V2Fe2Nb2Sn5 (Ibam)

The starting structure is that of Cr2Nb4Si5 (Ibam), with the Nb on one of its sites replaced by V, Cr replaced by Fe, and Si replaced by Sn.

VASP relaxed the atoms and the lattice in PBE, with PBE PAW potentials (V_pv, Fe_pv, Nb_pv, Sn_d), a 520 eV cutoff, Gaussian smearing of 0.1 eV and 5×5×5 k-points along the computed cell's own vectors. The spins are collinear and spin–orbit coupling is left out, so no moment has an orbital part. An atom's moment is the part within a sphere round it, so the atoms' moments needn't add up to the cell's. In a test, such moments on V to Ni lay typically 0.2 to 0.4 μB from measured ordered moments. In a test, a search of spin orders like the one below ended with antiparallel spins for three in four known antiferromagnets, and with parallel ones for seven in eight ferromagnets.

Computing times, on virtual CPUs of a shared server
Method | k-points | Work | Runs | Total CPU time
PBE (VASP) | 5×5×5 | 1 cell of 22 atoms, relaxed | 4 | 17 h
A total includes any relaxation, mostly from another method's geometry, and further runs for band edges, spin states, other properties or references, whose cells and meshes can differ.

A machine-learned potential finds that the relaxed structure, once disturbed, distorts and gains about 21 meV per atom or more. The PBE formation energy is against the pure elements, each relaxed by the same method, and has no fitted corrections. In a test on known compounds, such values lay typically 0.05 eV per atom from measured enthalpies, and over 0.18 in one case of ten.

Net spin moment of the 22-atom cell: PBE gives 14.51 μB
Formation energy: PBE gives 0.102 eV/atom
Volume: PBE gives 18.07 Å³ per atom

In PBE the state given has parallel spins, and no gap or one of under 0.1 eV. Its spins started with sizes of 2.5 μB on V and 3 μB on Fe. The crystal was first relaxed from a start with parallel spins, and two other patterns of signs were then tried at that geometry. The first state is the one given. The nearest other had antiparallel spins that don't cancel, with a net moment of 12.05 μB for this cell, and lay 7 meV per atom of Fe or V above it. So small a difference leaves the true order open. The relaxation kept the symmetry of the atoms and their starting spins. Any distortions of under 0.02 Å were then averaged out.

As the formation energy is positive, the crystal is unstable against its elements in this method.

The crystal is orthorhombic, Ibam (No. 72), with a = 8.497 Å, b = 17.474 Å, c = 5.353 Å. These and the sites are of the conventional cell, and the computed one has 22 atoms.

Element | Site | Position | Spin moment in PBE (μB)
V | 8j | 0.2575, 0.0617, 0 | 1.20
Fe | 8g | 0, 0.2988, 1/4 | 2.36
Nb | 8j | 0.4043, 0.3558, 0 | 0.06
Sn | 4a | 0, 0, 1/4 | −0.04
Sn | 8j | 0.0971, 0.4245, 0 | −0.04
Sn | 8j | 0.2123, 0.2123, 0 | −0.04